Computed properties of ZrSnSe4 (C2/m)

The starting structure is that of SnSe2 (P-3m1), with 1/2 of the Sn replaced by Zr in one ordered arrangement.

Method
PBE+D3(BJ): plane-wave DFT, gave the structure
r2SCAN: meta-GGA DFT, at the PBE+D3(BJ) geometry

Computing times, on virtual CPUs of a shared Intel Xeon (Granite Rapids) server
Method | k-points | One run
PBE+D3(BJ) | 10×7×10 | 2.7 min on 2 CPUs
r2SCAN | 10×7×10 | 1.7 min on 2 CPUs
One run is the wall time to compute the 6-atom cell from scratch, at fixed geometry with those k-points, plus any analysis of its bands, orbitals and charges, which differs between methods.

The density of states is a broadened average over interpolated bands, and can be 20% or more from the value at the Fermi level itself.

Structure
Monoclinic, C2/m (No. 12), with a = 13.588 Å, b = 3.769 Å, c = 6.693 Å, β = 118.1°
Se 4i (0.3670, 0, 0.042), 4i (0.1326, 0, 0.468)
Zr 2d (0, 1/2, 1/2)
Sn 2a (0, 0, 0)

Stability
At 0 K, PBE+D3(BJ) finds no imaginary vibration at the zone centre.

Properties
Property | PBE+D3(BJ) | r2SCAN
Formation energy (eV/atom) | −0.795 | n/a
Volume per atom (Å³) | 25.20 | n/a
Density of states at E_F (states/eV per atom) | 0.25 | 0.18
Highest phonon at Γ (cm⁻¹) | 244 | n/a

It has no band gap in PBE+D3(BJ), and the states at the Fermi level are mainly Se p.